Relaxed structures: Ge2SiN4

In Ge2SiN4, one Ge atom in 8 was replaced by Al, In or Sb. All runs used one cell of 28 atoms, in which the atoms and the lattice relaxed.

In substituting for Ge in Ge2SiN4 (I-42d), 1 in 8, spin-polarized, relaxed in PBEsol (VASP):
28
Lattice="0.0229 0 6.6436 -6.7858 0 -0.0235 0 -6.86 0" pbc="T T T"
N -4.792 -6.724 0.6
N -1.953 -0.12 0.673
Ge -5.79 -5.184 0.813
N -1.959 -3.152 0.817
Ge -0.914 -1.661 0.814
N -4.789 -3.611 0.953
Si -3.422 -0.04 1.651
N -6.746 -5.501 2.313
N -6.62 -1.503 2.32
In -1.688 -4.372 2.485
Ge -5.081 -2.565 2.474
N -3.416 -5.501 2.634
N -3.541 -1.503 2.628
Si -6.74 -0.04 3.297
N -5.373 -3.611 3.995
Ge -4.372 -5.184 4.134
N -1.417 -3.152 4.154
Ge -2.461 -1.661 4.157
N -5.37 -6.724 4.348
N -1.423 -0.12 4.298
Si 0.011 -3.387 5.069
N -3.219 -4.864 5.59
N -3.585 -1.958 5.58
Ge -1.676 -5.902 5.807
Ge -5.069 -0.927 5.796
N -0.134 -4.864 6.024
N -6.554 -1.958 6.011
Si -3.364 -3.387 6.546

Sb substituting for Ge in Ge2SiN4 (I-42d), 1 in 8, relaxed in PBEsol (VASP):
28
Lattice="0.0043 0 6.6172 -6.8474 0 -0.0044 0 -6.8318 0" pbc="T T T"
N -4.844 -6.715 0.598
N -1.971 -0.096 0.713
Ge -5.813 -5.158 0.795
Ge -0.918 -1.648 0.826
N -4.846 -3.567 0.937
N -1.989 -3.149 0.89
Si -3.485 -0.054 1.645
N -6.723 -5.445 2.349
N -6.667 -1.487 2.317
Sb -1.71 -4.439 2.48
Ge -5.134 -2.547 2.478
N -3.545 -5.445 2.607
N -3.601 -1.487 2.639
Si -6.783 -0.054 3.311
N -5.421 -3.567 4.019
N -1.431 -3.149 4.07
Ge -2.502 -1.648 4.134
Ge -4.455 -5.158 4.161
N -1.449 -0.096 4.248
N -5.423 -6.715 4.359
Si -0.001 -3.383 5.03
N -3.259 -4.847 5.586
N -3.588 -1.944 5.593
Ge -1.708 -5.876 5.789
Ge -5.132 -0.966 5.787
N -0.157 -4.847 5.992
N -6.676 -1.944 5.98
Si -3.415 -3.383 6.548
